Relaxed structures: In2PAs

The amount of Te in In2PAs was varied, by putting it in place of one P atom in cells of 32 and 16 atoms. In each cell the atoms and the lattice relaxed.

Te substituting for P in In2PAs (P213), 12.5% Te, relaxed in PBE (Quantum ESPRESSO):
{"group": "R3", "cell": {"a": 10.597, "c": 25.915}, "sites": [["As", "3a", 0, 0, 0.429], ["As", "3a", 0, 0, 0.9302], ["As", "9b", 0.0163, 0.7594, 0.6896], ["As", "9b", 0.0173, 0.7578, 0.191], ["In", "3a", 0, 0, 0.1773], ["In", "3a", 0, 0, 0.3266], ["In", "3a", 0, 0, 0.6654], ["In", "3a", 0, 0, 0.8281], ["In", "9b", 0.0467, 0.7724, 0.4442], ["In", "9b", 0.0515, 0.7776, 0.9451], ["In", "9b", 0.0769, 0.3641, 0.7229], ["In", "9b", 0.1065, 0.3975, 0.2236], ["P", "3a", 0, 0, 0.5668], ["P", "9b", 0.0937, 0.412, 0.9751], ["P", "9b", 0.098, 0.4075, 0.4784], ["Te", "3a", 0, 0, 0.0667]]}

Te substituting for P in In2PAs (P213), 12.5% Te, relaxed in r2SCAN (VASP):
{"group": "R3", "cell": {"a": 10.497, "c": 25.654}, "sites": [["As", "3a", 0, 0, 0.4274], ["As", "3a", 0, 0, 0.929], ["As", "9b", 0.0205, 0.7615, 0.69], ["As", "9b", 0.0217, 0.7598, 0.1913], ["In", "3a", 0, 0, 0.1799], ["In", "3a", 0, 0, 0.325], ["In", "3a", 0, 0, 0.6671], ["In", "3a", 0, 0, 0.8271], ["In", "9b", 0.043, 0.7709, 0.4435], ["In", "9b", 0.047, 0.775, 0.9443], ["In", "9b", 0.0762, 0.3669, 0.7233], ["In", "9b", 0.1045, 0.3993, 0.2241], ["P", "3a", 0, 0, 0.5684], ["P", "9b", 0.0957, 0.4092, 0.9747], ["P", "9b", 0.1, 0.4058, 0.4779], ["Te", "3a", 0, 0, 0.069]]}

Te substituting for P in In2PAs (P213), 25% Te, relaxed in PBE (Quantum ESPRESSO):
{"group": "R3", "cell": {"a": 10.723, "c": 13.036}, "sites": [["As", "3a", 0, 0, 0.8576], ["As", "9b", 0.0906, 0.4092, 0.0478], ["In", "3a", 0, 0, 0.351], ["In", "3a", 0, 0, 0.6536], ["In", "9b", 0.0319, 0.6177, 0.7779], ["In", "9b", 0.1078, 0.395, 0.5567], ["P", "9b", 0.024, 0.7675, 0.6197], ["Te", "3a", 0, 0, 0.1311]]}

Te substituting for P in In2PAs (P213), 25% Te, relaxed in r2SCAN (VASP):
{"group": "R3", "cell": {"a": 10.715, "c": 12.557}, "sites": [["As", "3a", 0, 0, 0.8453], ["As", "9b", 0.09, 0.404, 0.0448], ["In", "3a", 0, 0, 0.379], ["In", "3a", 0, 0, 0.6339], ["In", "9b", 0.0389, 0.6168, 0.7814], ["In", "9b", 0.1129, 0.4001, 0.551], ["P", "9b", 0.0291, 0.7656, 0.6212], ["Te", "3a", 0, 0, 0.1464]]}
